Relaxed structures: ScGaN2

The amount of O in ScGaN2 was varied, by putting it in place of one N atom in cells of 32, 16 and 8 atoms. In each cell the atoms and the lattice relaxed.

O substituting for N in ScGaN2 (P-4m2), 6.25% O, relaxed in PBEsol (VASP):
{"group": "Fmm2", "cell": {"a": 13.279, "b": 13.307, "c": 9.348}, "sites": [["Ga", "8c", 0, 0.1233, 0.3753], ["Ga", "8c", 0, 0.1335, 0.8689], ["Ga", "16e", 0.2496, 0.1248, 0.3759], ["N", "4a", 0, 0, 0.4933], ["N", "8b", 0.25, 0.25, 0.4915], ["N", "8c", 0, 0.2486, 0.493], ["N", "8d", 0.2492, 0, 0.993], ["N", "16e", 0.1245, 0.1249, 0.76], ["N", "16e", 0.1251, 0.1237, 0.2573], ["O", "4a", 0, 0, 0.9907], ["Sc", "8d", 0.1247, 0, 0.1241], ["Sc", "8d", 0.1251, 0, 0.6259], ["Sc", "16e", 0.1257, 0.2497, 0.1251]]}

O substituting for N in ScGaN2 (P-4m2), 12.5% O, relaxed in PBEsol (VASP):
16
Lattice="-3.3183 3.3506 4.6592 3.3183 3.3506 4.6592 -3.3183 3.3506 -4.6592" pbc="T T T"
Sc -1.655 1.675 -2.298
N -1.662 3.374 -1.08
Ga -3.318 3.364 0.02
Ga -3.318 6.687 0.02
O 0 1.675 1.073
N -3.318 5.026 1.116
N 0 5.026 1.13
Sc -1.657 1.675 2.302
Sc -1.663 5.026 2.361
N -1.657 3.328 3.579
N 1.657 3.328 3.579
N -1.657 6.724 3.579
Ga -3.318 6.835 4.593
Ga -3.318 9.918 4.593
N 0 5.026 5.745
Sc -1.662 5.026 6.961

O substituting for N in ScGaN2 (P-4m2), 25% O, relaxed in PBEsol (VASP):
8
Lattice="-3.3403 3.3523 0 3.3403 3.3523 0 3.3403 0 -4.6436" pbc="T T T"
O 3.34 1.676 -3.604
N 3.34 5.028 -3.453
Sc 1.73 1.676 -2.307
Sc 1.61 5.028 -2.307
N -1.67 3.352 -1.057
N 1.67 3.352 -1.057
Ga 0 3.515 -0.072
Ga 0 6.542 -0.072
